Relaxed structures: Ir2Pt6GeSi7

One point defect at a time was put into Ir2Pt6GeSi7: Si vacancy (site 2 of 7); Pt vacancy (site 3 of 6); Pt interstitial. The perfect cell has 32 atoms. Its lattice was held, and the atoms relaxed.

Ir2Pt6GeSi7 (Pm), relaxed in r2SCAN:
{"group": "Pm", "cell": {"a": 5.504, "b": 3.615, "c": 12.057, "beta": 90.32}, "sites": [["Ge", "1b", 0.1778, 0.5, 0.2931], ["Ir", "1a", 0.5014, 0, 0.8493], ["Ir", "1b", 0.4971, 0.5, 0.6495], ["Pt", "1a", 0.0021, 0, 0.8978], ["Pt", "1a", 0.0025, 0, 0.4121], ["Pt", "1a", 0.5121, 0, 0.3476], ["Pt", "1b", 0.4985, 0.5, 0.1495], ["Pt", "1b", 0.9926, 0.5, 0.0919], ["Pt", "1b", 0.9965, 0.5, 0.6042], ["Si", "1a", 0.3247, 0, 0.0363], ["Si", "1a", 0.331, 0, 0.5441], ["Si", "1a", 0.8059, 0, 0.709], ["Si", "1a", 0.8177, 0, 0.2057], ["Si", "1b", 0.194, 0.5, 0.7916], ["Si", "1b", 0.6696, 0.5, 0.9547], ["Si", "1b", 0.6767, 0.5, 0.4635]]}

Ir2Pt6GeSi7 (Pm), relaxed in PBEsol:
{"group": "Pm", "cell": {"a": 5.477, "b": 3.612, "c": 11.988, "beta": 90.3}, "sites": [["Ge", "1b", 0.1768, 0.5, 0.2937], ["Ir", "1a", 0.4986, 0, 0.8485], ["Ir", "1b", 0.4999, 0.5, 0.6505], ["Pt", "1a", 0.5091, 0, 0.3468], ["Pt", "1a", 0.9989, 0, 0.8987], ["Pt", "1a", 0.9992, 0, 0.4125], ["Pt", "1b", 0.5017, 0.5, 0.1505], ["Pt", "1b", 0.9962, 0.5, 0.0911], ["Pt", "1b", 0.9998, 0.5, 0.6032], ["Si", "1a", 0.325, 0, 0.0371], ["Si", "1a", 0.3307, 0, 0.5451], ["Si", "1a", 0.8067, 0, 0.7081], ["Si", "1a", 0.8187, 0, 0.205], ["Si", "1b", 0.193, 0.5, 0.7925], ["Si", "1b", 0.6698, 0.5, 0.9538], ["Si", "1b", 0.676, 0.5, 0.4628]]}

A neutral Si vacancy (site 2 of 7) in Ir2Pt6GeSi7 (Pm), 32-atom cell, relaxed in r2SCAN:
31
Lattice="-5.5037 3.6151 -0.0156 5.5037 3.6151 0.0156 -0.0329 -3.6151 -12.0567" pbc="T T T"
Si -1.804 0.02 -11.622
Si 3.699 -0.02 -11.607
Pt -0.001 -1.808 -10.886
Pt 0.02 1.808 -10.92
Pt 2.741 1.808 -10.309
Pt -2.779 1.808 -10.247
Si 0.958 0.008 -9.495
Si 0.958 3.607 -9.495
Ge -1.015 -1.808 -8.453
Ge -1.102 1.808 -8.464
Pt -2.816 -0.061 -7.87
Pt 2.688 0.061 -7.854
Pt -0.034 0.045 -7.131
Pt -0.034 3.57 -7.131
Si 1.753 1.808 -6.467
Si -1.921 0.06 -5.559
Si -1.921 3.555 -5.559
Pt 0.032 1.808 -4.749
Pt 0.029 5.423 -4.749
Ir -2.692 1.808 -4.196
Ir 2.771 1.808 -4.249
Si 1.121 -0.035 -3.579
Si 1.121 3.65 -3.579
Si -1.016 5.423 -2.587
Si -1.068 1.808 -2.523
Ir 2.733 3.553 -1.773
Ir -2.771 3.677 -1.789
Pt -0.019 -0.005 -1.25
Pt -0.019 3.62 -1.25
Si 1.825 5.423 -0.58
Si 1.771 1.808 -0.497

A neutral Si vacancy (site 2 of 7) in Ir2Pt6GeSi7 (Pm), 32-atom cell, relaxed in PBEsol:
31
Lattice="-5.4769 3.6121 -0.0148 5.4769 3.6121 0.0148 -0.0312 -3.6121 -11.9879" pbc="T T T"
Si -1.794 0.02 -11.544
Si 3.683 -0.02 -11.529
Pt 0.002 1.806 -10.87
Pt -0.021 -1.806 -10.838
Pt -2.782 1.806 -10.175
Pt 2.709 1.806 -10.234
Si 0.951 0.007 -9.451
Si 0.951 3.605 -9.451
Ge -1.014 -1.806 -8.397
Ge -1.077 1.806 -8.407
Pt -2.79 -0.043 -7.827
Pt 2.687 0.043 -7.812
Pt -0.013 0.034 -7.081
Pt -0.013 3.578 -7.081
Si 1.749 1.806 -6.441
Si -1.905 0.059 -5.518
Si -1.905 3.554 -5.518
Pt 0.013 5.418 -4.753
Pt 0.012 1.806 -4.734
Ir -2.696 1.806 -4.163
Ir 2.744 1.806 -4.215
Si 1.107 -0.035 -3.568
Si 1.107 3.647 -3.568
Si -1.003 5.418 -2.569
Si -1.061 1.806 -2.495
Ir 2.737 3.548 -1.773
Ir -2.74 3.676 -1.788
Pt 0.001 -0.007 -1.233
Pt 0.001 3.619 -1.233
Si 1.816 5.418 -0.589
Si 1.761 1.806 -0.502

A neutral Pt vacancy (site 3 of 6) in Ir2Pt6GeSi7 (Pm), 32-atom cell, relaxed in r2SCAN:
31
Lattice="-5.5037 3.6151 -0.0156 5.5037 3.6151 0.0156 -0.0329 -3.6151 -12.0567" pbc="T T T"
Si -1.808 0 -11.606
Si 3.726 0 -11.557
Pt 0.014 -1.803 -10.985
Pt 0.014 1.803 -10.985
Pt -2.761 1.817 -10.226
Pt 2.743 1.799 -10.21
Si 0.96 3.615 -9.587
Si 0.856 0 -9.402
Ge -0.944 -1.624 -8.462
Ge -0.944 1.624 -8.462
Pt -2.804 0 -7.812
Pt 2.604 0 -7.82
Pt -0.046 3.615 -7.197
Si -3.749 1.81 -6.499
Si 1.754 1.805 -6.483
Si -1.776 0 -5.557
Si -1.843 3.615 -5.554
Pt -0.02 1.766 -4.829
Pt -0.02 5.464 -4.829
Ir -2.764 1.814 -4.232
Ir 2.74 1.801 -4.216
Si 1.066 0 -3.539
Si 1.084 3.615 -3.54
Si -1.078 1.806 -2.538
Si -1.078 5.424 -2.538
Ir -2.779 3.615 -1.793
Ir 2.739 3.615 -1.77
Pt -0.025 0 -1.29
Pt -0.025 3.615 -1.282
Si 1.827 1.814 -0.512
Si 1.827 5.416 -0.512

A neutral Pt vacancy (site 3 of 6) in Ir2Pt6GeSi7 (Pm), 32-atom cell, relaxed in PBEsol:
31
Lattice="-5.4769 3.6121 -0.0148 5.4769 3.6121 0.0148 -0.0312 -3.6121 -11.9879" pbc="T T T"
Si -1.8 0 -11.527
Si 3.708 0 -11.481
Pt -0.001 -1.797 -10.926
Pt -0.001 1.797 -10.926
Pt -2.759 1.817 -10.153
Pt 2.718 1.795 -10.138
Si 0.942 3.612 -9.539
Si 0.877 0 -9.378
Ge -0.928 -1.613 -8.39
Ge -0.928 1.613 -8.39
Pt -2.79 0 -7.785
Pt 2.616 0 -7.786
Pt -0.035 3.612 -7.145
Si -3.734 1.814 -6.474
Si 1.743 1.798 -6.459
Si -1.762 0 -5.53
Si -1.835 3.612 -5.507
Pt -0.037 1.767 -4.815
Pt -0.037 5.457 -4.815
Ir -2.763 1.806 -4.2
Ir 2.714 1.806 -4.185
Si 1.059 0 -3.53
Si 1.072 3.612 -3.53
Si -1.068 1.804 -2.512
Si -1.068 5.42 -2.512
Ir -2.749 3.612 -1.795
Ir 2.742 3.612 -1.772
Pt -0.005 0 -1.266
Pt -0.005 3.612 -1.261
Si 1.818 1.812 -0.518
Si 1.818 5.412 -0.518

A neutral Pt interstitial in Ir2Pt6GeSi7 (Pm), 32-atom cell, relaxed in r2SCAN:
33
Lattice="-5.5037 3.6151 -0.0156 5.5037 3.6151 0.0156 -0.0329 -3.6151 -12.0567" pbc="T T T"
Si -1.855 0 -11.767
Si 3.672 0 -11.679
Pt 0.02 -2.079 -11.116
Pt 0.02 2.079 -11.116
Pt -2.805 1.811 -10.305
Pt 2.699 1.804 -10.29
Si 1.352 0 -9.782
Pt -0.865 0 -9.636
Si 0.962 3.615 -9.523
Ge 4.431 1.656 -8.326
Ge -1.073 1.959 -8.342
Pt -2.926 0 -7.771
Pt 2.615 0 -7.794
Pt -0.088 0 -6.904
Pt -0.02 3.615 -6.939
Si -3.782 1.84 -6.423
Si 1.722 1.775 -6.408
Si -1.913 0 -5.454
Si -1.866 3.615 -5.4
Pt -0.032 1.825 -4.738
Pt -0.032 5.405 -4.738
Ir -2.787 1.8 -4.197
Ir 2.716 1.815 -4.181
Si 1.025 0 -3.544
Si 1.032 3.615 -3.5
Si -1.072 1.817 -2.53
Si -1.072 5.413 -2.53
Ir -2.765 3.615 -1.884
Ir 2.732 3.615 -1.82
Pt -0.007 0 -1.371
Pt -0.012 3.615 -1.248
Si 1.822 1.795 -0.599
Si 1.822 5.435 -0.599

A neutral Pt interstitial in Ir2Pt6GeSi7 (Pm), 32-atom cell, relaxed in PBEsol:
33
Lattice="-5.4769 3.6121 -0.0148 5.4769 3.6121 0.0148 -0.0312 -3.6121 -11.9879" pbc="T T T"
Si -1.852 0 -11.697
Si 3.662 0 -11.607
Pt 0.021 -2.046 -11.049
Pt 0.021 2.046 -11.049
Pt -2.789 1.808 -10.242
Pt 2.688 1.804 -10.227
Si 1.326 0 -9.769
Pt -0.888 0 -9.558
Si 0.963 3.612 -9.481
Ge 4.425 1.636 -8.271
Ge -1.051 1.976 -8.286
Pt 2.597 0 -7.775
Pt -2.901 0 -7.723
Pt -0.075 0 -6.868
Pt 0.001 3.612 -6.872
Si -3.762 1.844 -6.394
Si 1.715 1.768 -6.379
Si -1.901 0 -5.409
Si -1.864 3.612 -5.364
Pt -0.053 1.818 -4.717
Pt -0.053 5.406 -4.717
Ir -2.791 1.799 -4.163
Ir 2.686 1.813 -4.148
Si 1.012 0 -3.532
Si 1.018 3.612 -3.492
Si -1.062 1.814 -2.5
Si -1.062 5.41 -2.5
Ir -2.736 3.612 -1.888
Ir 2.736 3.612 -1.827
Pt 0.013 0 -1.337
Pt 0.008 3.612 -1.224
Si 1.814 1.796 -0.615
Si 1.814 5.428 -0.615
